Relaxed structures: AlSb

The outermost plane of Sb on both faces of a (11-20) film of AlSb was replaced by P or As. The film has 20 atoms in its cell. They relaxed, at the in-plane lattice that an earlier step gave it.

A (11-20) film of AlSb, about 11 Å thick, relaxed in PBEsol (GPAW):
20
Lattice="7.1594 0 0 0 7.5326 0 0 0 21.6815" pbc="T T F"
Sb 4.479 1.381 6.285
Sb 0.899 6.151 6.285
Al 6.907 0.818 7.113
Al 3.328 6.715 7.113
Al 3.667 2.425 8.602
Al 0.088 5.107 8.602
Sb 0.977 2.567 8.666
Sb 4.557 4.965 8.666
Sb 4.549 1.248 10.841
Al 0.081 1.282 10.841
Sb 0.969 6.285 10.841
Al 3.661 6.25 10.841
Sb 0.977 2.567 13.015
Sb 4.557 4.965 13.015
Al 3.667 2.425 13.08
Al 0.088 5.107 13.08
Al 6.907 0.818 14.569
Al 3.328 6.715 14.569
Sb 4.479 1.381 15.397
Sb 0.899 6.151 15.397

A (11-20) film of AlSb, about 11 Å thick, with P for the outermost Sb, relaxed in PBEsol (GPAW):
20
Lattice="7.1594 0 0 0 7.5326 0 0 0 22.1588" pbc="T T F"
P 4.533 1.102 6.971
P 0.953 6.43 6.971
Al 6.774 0.709 7.577
Al 3.194 6.823 7.577
Al 3.713 2.35 8.807
Sb 0.982 2.607 8.838
Sb 4.562 4.926 8.838
Al 0.134 5.183 8.807
Sb 4.564 1.219 11.079
Al 0.126 1.35 11.079
Al 3.705 6.183 11.079
Sb 0.984 6.314 11.079
Sb 0.982 2.607 13.321
Sb 4.562 4.926 13.321
Al 3.713 2.35 13.352
Al 0.134 5.183 13.352
Al 6.774 0.709 14.582
Al 3.194 6.823 14.582
P 4.533 1.102 15.187
P 0.953 6.43 15.187

A (11-20) film of AlSb, about 11 Å thick, with As for the outermost Sb, relaxed in PBEsol (GPAW):
20
Lattice="7.1594 0 0 0 7.5326 0 0 0 22.1588" pbc="T T F"
As 4.516 1.195 6.812
As 0.936 6.338 6.812
Al 6.812 0.737 7.52
Al 3.232 6.796 7.52
Al 3.698 2.369 8.82
Al 0.118 5.163 8.82
Sb 0.983 2.6 8.86
Sb 4.563 4.932 8.86
Sb 4.562 1.222 11.079
Al 0.114 1.335 11.079
Al 3.693 6.198 11.079
Sb 0.982 6.311 11.079
Al 3.698 2.369 13.339
Sb 0.983 2.6 13.298
Sb 4.563 4.932 13.298
Al 0.118 5.163 13.339
Al 6.812 0.737 14.639
Al 3.232 6.796 14.639
As 4.516 1.195 15.347
As 0.936 6.338 15.347
